Relaxed structures: VNbW2O10

One point defect at a time was put into VNbW2O10: O vacancy (next to 1 V); O vacancy (next to 1 Nb); V-on-W antisite. The perfect cell has 28 atoms. Its lattice was held, and the atoms relaxed.

VNbW2O10 (P4mm), spin-polarized, relaxed in r2SCAN:
{"group": "P4mm", "cell": {"a": 6.846, "c": 4.196}, "sites": [["Nb", "1a", 0, 0, 0.8337], ["O", "1a", 0, 0, 0.2556], ["O", "1b", 0.5, 0.5, 0.7803], ["O", "4e", 0, 0.2914, 0.742], ["O", "4f", 0.217, 0.5, 0.2555], ["V", "1b", 0.5, 0.5, 0.1619], ["W", "2c", 0, 0.5, 0.4892]]}

VNbW2O10 (P4mm), spin-polarized, relaxed in PBEsol (doubtful):
{"group": "P4mm", "cell": {"a": 6.899, "c": 3.986}, "sites": [["Nb", "1a", 0, 0, 0.8096], ["O", "1a", 0, 0, 0.268], ["O", "1b", 0.5, 0.5, 0.7656], ["O", "4e", 0, 0.2878, 0.7494], ["O", "4f", 0.2192, 0.5, 0.2521], ["V", "1b", 0.5, 0.5, 0.1739], ["W", "2c", 0, 0.5, 0.4884]]}

A neutral O vacancy (next to 1 V) in VNbW2O10 (P4mm), 28-atom cell, spin-polarized, relaxed in r2SCAN:
{"group": "I4mm", "cell": {"a": 9.682, "c": 8.391}, "sites": [["Nb", "4b", 0, 0.5, 0.0842], ["O", "2a", 0, 0, 0.1292], ["O", "4b", 0, 0.5, 0.3732], ["O", "8c", 0.1399, 0.1399, 0.87], ["O", "8c", 0.1435, 0.1435, 0.3801], ["O", "16e", 0.1446, 0.3529, 0.1309], ["V", "2a", 0, 0, 0.3383], ["V", "2a", 0, 0, 0.923], ["W", "8c", 0.25, 0.25, 0.2575]]}

A neutral O vacancy (next to 1 V) in VNbW2O10 (P4mm), 28-atom cell, spin-polarized, relaxed in PBEsol (doubtful):
{"group": "I4mm", "cell": {"a": 9.757, "c": 7.971}, "sites": [["Nb", "4b", 0, 0.5, 0.0975], ["O", "2a", 0, 0, 0.13], ["O", "4b", 0, 0.5, 0.3678], ["O", "8c", 0.1375, 0.1375, 0.8671], ["O", "8c", 0.1413, 0.1413, 0.3844], ["O", "16e", 0.1425, 0.3538, 0.1274], ["V", "2a", 0, 0, 0.3481], ["V", "2a", 0, 0, 0.9143], ["W", "8c", 0.2492, 0.2492, 0.2587]]}

A neutral O vacancy (next to 1 Nb) in VNbW2O10 (P4mm), 28-atom cell, spin-polarized, relaxed in r2SCAN:
{"group": "I4mm", "cell": {"a": 9.682, "c": 8.391}, "sites": [["Nb", "2a", 0, 0, 0.109], ["Nb", "2a", 0, 0, 0.5736], ["O", "2a", 0, 0, 0.36], ["O", "4b", 0, 0.5, 0.1096], ["O", "8c", 0.1413, 0.1413, 0.6326], ["O", "8c", 0.1478, 0.1478, 0.1267], ["O", "16e", 0.1411, 0.3587, 0.3716], ["V", "4b", 0, 0.5, 0.4185], ["W", "8c", 0.2487, 0.2487, 0.7561]]}

A neutral O vacancy (next to 1 Nb) in VNbW2O10 (P4mm), 28-atom cell, spin-polarized, relaxed in PBEsol (doubtful):
{"group": "I4mm", "cell": {"a": 9.757, "c": 7.971}, "sites": [["Nb", "2a", 0, 0, 0.114], ["Nb", "2a", 0, 0, 0.5859], ["O", "2a", 0, 0, 0.3549], ["O", "4b", 0, 0.5, 0.1169], ["O", "8c", 0.1402, 0.1402, 0.632], ["O", "8c", 0.1446, 0.1446, 0.1205], ["O", "16e", 0.139, 0.3587, 0.3734], ["V", "4b", 0, 0.5, 0.4126], ["W", "8c", 0.2499, 0.2499, 0.2558]]}

A neutral V-on-W antisite in VNbW2O10 (P4mm), 28-atom cell, spin-polarized, relaxed in r2SCAN:
{"group": "Fmm2", "cell": {"a": 13.693, "b": 13.693, "c": 8.391}, "sites": [["Nb", "8c", 0, 0.2436, 0.841], ["O", "8c", 0, 0.1063, 0.8865], ["O", "8c", 0, 0.1074, 0.3822], ["O", "8c", 0, 0.2452, 0.6305], ["O", "8d", 0.1059, 0, 0.1134], ["O", "8d", 0.109, 0, 0.6181], ["O", "8d", 0.2451, 0, 0.3542], ["O", "16e", 0.145, 0.2493, 0.3789], ["O", "16e", 0.2478, 0.1427, 0.1218], ["V", "4a", 0, 0, 0.0051], ["V", "8d", 0.2436, 0, 0.1634], ["W", "4a", 0, 0, 0.5037], ["W", "8b", 0.25, 0.25, 0.0049]]}

A neutral V-on-W antisite in VNbW2O10 (P4mm), 28-atom cell, spin-polarized, relaxed in PBEsol:
{"group": "Fmm2", "cell": {"a": 13.798, "b": 13.798, "c": 7.971}, "sites": [["Nb", "8c", 0, 0.2435, 0.8486], ["O", "8c", 0, 0.1061, 0.8848], ["O", "8c", 0, 0.1077, 0.3779], ["O", "8c", 0, 0.2464, 0.622], ["O", "8d", 0.1074, 0, 0.1151], ["O", "8d", 0.11, 0, 0.6211], ["O", "8d", 0.2461, 0, 0.362], ["O", "16e", 0.1444, 0.2497, 0.3751], ["O", "16e", 0.2482, 0.1411, 0.1239], ["V", "4a", 0, 0, 0.0075], ["V", "8d", 0.2442, 0, 0.1592], ["W", "4a", 0, 0, 0.5041], ["W", "8b", 0.25, 0.25, 0.0055]]}
